Mn3CdTe4 (P-43m)

This crystal was modelled from CdTe (F-43m) by replacing 75% of the Cd by Mn in an ordered pattern.

HSE06: hybrid DFT, gave the structure
r2SCAN: meta-GGA DFT, relaxed for itself
PET-OMat-S: machine-learned potential, relaxed for itself
PBEsol: plane-wave DFT, relaxed for itself

Computing times, on virtual CPUs of a shared AMD EPYC server
Method | k-points | One run
HSE06 | 3×3×3 | 1.7 min on 2 CPUs
PBEsol | 6×6×6 | 1.9 min on 1 CPU
r2SCAN | 6×6×6 | 2.3 min on 1 CPU
r2SCAN (second run) | 6×6×6 | 82 s on 1 CPU
PET-OMat-S | n/a | under 1 s on 1 CPU
PBEsol+DMFT (w2dynamics) | 6×6×6 | not given
One run is the wall time to compute the 8-atom cell from scratch, at fixed geometry with those k-points, plus any analysis of its bands, orbitals and charges, which differs between methods. Semilocal runs correct the energies, forces and stresses of HSE06 for a coarse k-mesh, and a single run's time leaves them out. DMFT's k-points and times are for primitive cells, which can have fewer atoms, and one run covers its bands and all the iterations of its loop.

Spin-orbit coupling is left out of the properties listed below, though the crystal holds Te. The formation energy's elemental references include antiferromagnetic fcc Mn. The HSE06 k-mesh is coarse, which can put its gap about 0.05 eV off. The density of states is a broadened average over interpolated bands, and can be 20% or more from the value at the Fermi level itself. Bulk Mn3CdTe4 was computed with parallel spins. At its relaxed geometry under PBEsol, the lower of two antiparallel starts ends about 155 meV per magnetic atom lower, so the moment, gap and stability given are not the ground state's.

Cubic, P-43m (No. 215), with a = 6.447 Å
Mn 3d (0, 0, 1/2)
Cd 1b (1/2, 1/2, 1/2)
Te 4e (0.246, 0.246, 0.246)

Band gap (eV): HSE06 gives 1.49, r2SCAN gives 0.68, PBEsol gives 0.00
Formation energy (eV/atom): HSE06 gives −0.688, r2SCAN gives −0.564, PET-OMat-S gives −0.189, PBEsol gives 0.012
Spin moment per atom (μB): HSE06 gives 1.88, r2SCAN gives 1.88, PBEsol gives 1.87
Volume per atom (Å³): HSE06 gives 33.50, r2SCAN gives 32.97, PET-OMat-S gives 33.23, PBEsol gives 31.38
Bulk modulus (GPa): PET-OMat-S gives 37, PBEsol gives 42
Density of states within 0.4 eV of E_F (states/eV per atom): PBEsol gives 0.52
Shear modulus (GPa): PET-OMat-S gives 12, PBEsol gives 11
Debye temperature from elasticity (K): PET-OMat-S gives 165, PBEsol gives 156

Dynamical mean-field theory (PBEsol+DMFT in w2dynamics; U = 6 eV and J = 0.76 eV on Mn d; a static U of 2 eV on Te p) describes the paramagnet at 600 K. Such results depend on U and J, and a gap is typically 0.6 eV off. The paramagnet is an insulator, whose gap is set by a wide band with few states. It has a gap of about 1.7 eV and unscreened d moments of up to 4.8 μB.

At 0 K, HSE06 finds no imaginary vibration at the zone centre. Its HSE06 energy of mixing from CdTe and MnTe in the F-43m structure is −4 meV/atom.